Relaxed structures: HfTiSiGe

Biaxial strain was applied to HfTiSiGe in the (001) plane. Positive strain is tensile. Indices refer to the conventional cell of the ordered crystal (Pm). The atoms and the rest of the lattice relaxed, so that the only stress is the imposed one.

HfTiSiGe (Pm), -1% biaxial strain in the (001) plane, relaxed in PBEsol:
{"group": "Pm", "cell": {"a": 5.118, "b": 3.641, "c": 7.324, "beta": 110.14}, "sites": [["Ge", "1a", 0.3787, 0, 0.7852], ["Ge", "1b", 0.0291, 0.5, 0.2009], ["Hf", "1a", 0.9069, 0, 0.4338], ["Hf", "1b", 0.4837, 0.5, 0.0729], ["Si", "1a", 0.3664, 0, 0.2995], ["Si", "1b", 0.023, 0.5, 0.715], ["Ti", "1a", 0.9171, 0, 0.9257], ["Ti", "1b", 0.4892, 0.5, 0.567]]}

HfTiSiGe (Pm), -2% biaxial strain in the (001) plane, relaxed in PBEsol:
{"group": "Pm", "cell": {"a": 5.066, "b": 3.604, "c": 7.38, "beta": 109.71}, "sites": [["Ge", "1a", 0.3793, 0, 0.7851], ["Ge", "1b", 0.0283, 0.5, 0.2011], ["Hf", "1a", 0.9085, 0, 0.4355], ["Hf", "1b", 0.4827, 0.5, 0.0713], ["Si", "1a", 0.3675, 0, 0.2994], ["Si", "1b", 0.0221, 0.5, 0.7152], ["Ti", "1a", 0.9178, 0, 0.9269], ["Ti", "1b", 0.4877, 0.5, 0.5656]]}

HfTiSiGe (Pm), -3% biaxial strain in the (001) plane, relaxed in PBEsol:
{"group": "Pm", "cell": {"a": 5.015, "b": 3.567, "c": 7.438, "beta": 109.25}, "sites": [["Ge", "1a", 0.3801, 0, 0.7847], ["Ge", "1b", 0.0274, 0.5, 0.2014], ["Hf", "1a", 0.9103, 0, 0.4374], ["Hf", "1b", 0.4816, 0.5, 0.0696], ["Si", "1a", 0.3689, 0, 0.2991], ["Si", "1b", 0.0209, 0.5, 0.7155], ["Ti", "1a", 0.9187, 0, 0.9282], ["Ti", "1b", 0.4861, 0.5, 0.5641]]}

HfTiSiGe (Pm), -3% biaxial strain in the (001) plane, other dimensions held, relaxed in PBEsol:
{"group": "Pm", "cell": {"a": 5.015, "b": 3.567, "c": 7.246, "beta": 110.0}, "sites": [["Ge", "1a", 0.3785, 0, 0.7846], ["Ge", "1b", 0.0295, 0.5, 0.2012], ["Hf", "1a", 0.9073, 0, 0.4344], ["Hf", "1b", 0.4841, 0.5, 0.0719], ["Si", "1a", 0.3664, 0, 0.2993], ["Si", "1b", 0.0228, 0.5, 0.7156], ["Ti", "1a", 0.9168, 0, 0.9265], ["Ti", "1b", 0.4886, 0.5, 0.5665]]}
